Relaxed structures: Ag2GeS3

In Ag2GeS3, every Ge atom was replaced by Si, Ti or Pb. Each began in the structure of Ag2GeS3, and the atoms and the lattice relaxed within its symmetry.

Ag2TiS3 (Cc), relaxed in r2SCAN (VASP):
{"group": "Cc", "cell": {"a": 6.76, "b": 12.204, "c": 6.898, "beta": 107.35}, "sites": [["Ag", "4a", 0.2392, 0.0889, 0.0021], ["Ag", "4a", 0.2428, 0.2539, 0.493], ["S", "4a", 0.1035, 0.0844, 0.6161], ["S", "4a", 0.1343, 0.2709, 0.112], ["S", "4a", 0.1383, 0.4267, 0.6508], ["Ti", "4a", 0.2587, 0.4214, 0.0091]]}

Ag2TiS3 (Cc), relaxed in PBEsol (VASP):
{"group": "Cc", "cell": {"a": 6.656, "b": 11.975, "c": 6.845, "beta": 108.0}, "sites": [["Ag", "4a", 0.225, 0.0842, 0.9954], ["Ag", "4a", 0.2505, 0.2646, 0.4939], ["S", "4a", 0.1117, 0.0915, 0.6138], ["S", "4a", 0.1291, 0.4269, 0.6526], ["S", "4a", 0.1395, 0.2679, 0.1149], ["Ti", "4a", 0.261, 0.4223, 0.0124]]}

Ag2PbS3 (Cc), relaxed in PBEsol (VASP):
{"group": "Cc", "cell": {"a": 7.109, "b": 12.283, "c": 7.162, "beta": 110.12}, "sites": [["Ag", "4a", 0.2369, 0.0789, 0.9982], ["Ag", "4a", 0.2486, 0.2513, 0.4945], ["Pb", "4a", 0.2586, 0.4096, 0.0117], ["S", "4a", 0.114, 0.413, 0.6201], ["S", "4a", 0.1195, 0.2431, 0.1277], ["S", "4a", 0.1392, 0.0876, 0.6309]]}

Ag2SiS3 (Cc), held on the lattice of Ag2GeS3, relaxed in r2SCAN (VASP):
{"group": "Cc", "cell": {"a": 6.733, "b": 12.358, "c": 6.637, "beta": 105.52}, "sites": [["Ag", "4a", 0.2513, 0.0984, 0.9909], ["Ag", "4a", 0.2802, 0.2581, 0.5157], ["S", "4a", 0.3473, 0.4384, 0.3292], ["S", "4a", 0.374, 0.2833, 0.9089], ["S", "4a", 0.4046, 0.0806, 0.3961], ["Si", "4a", 0.2258, 0.4222, 0.976]]}

Ag2SiS3 (Cc), held on the lattice of Ag2GeS3, relaxed in PBEsol (VASP):
{"group": "Cc", "cell": {"a": 6.692, "b": 12.093, "c": 6.651, "beta": 106.75}, "sites": [["Ag", "4a", 0.2516, 0.0953, 0.995], ["Ag", "4a", 0.2764, 0.2589, 0.5149], ["S", "4a", 0.3518, 0.4355, 0.3333], ["S", "4a", 0.375, 0.2786, 0.9046], ["S", "4a", 0.4005, 0.0819, 0.3931], ["Si", "4a", 0.2278, 0.421, 0.9759]]}
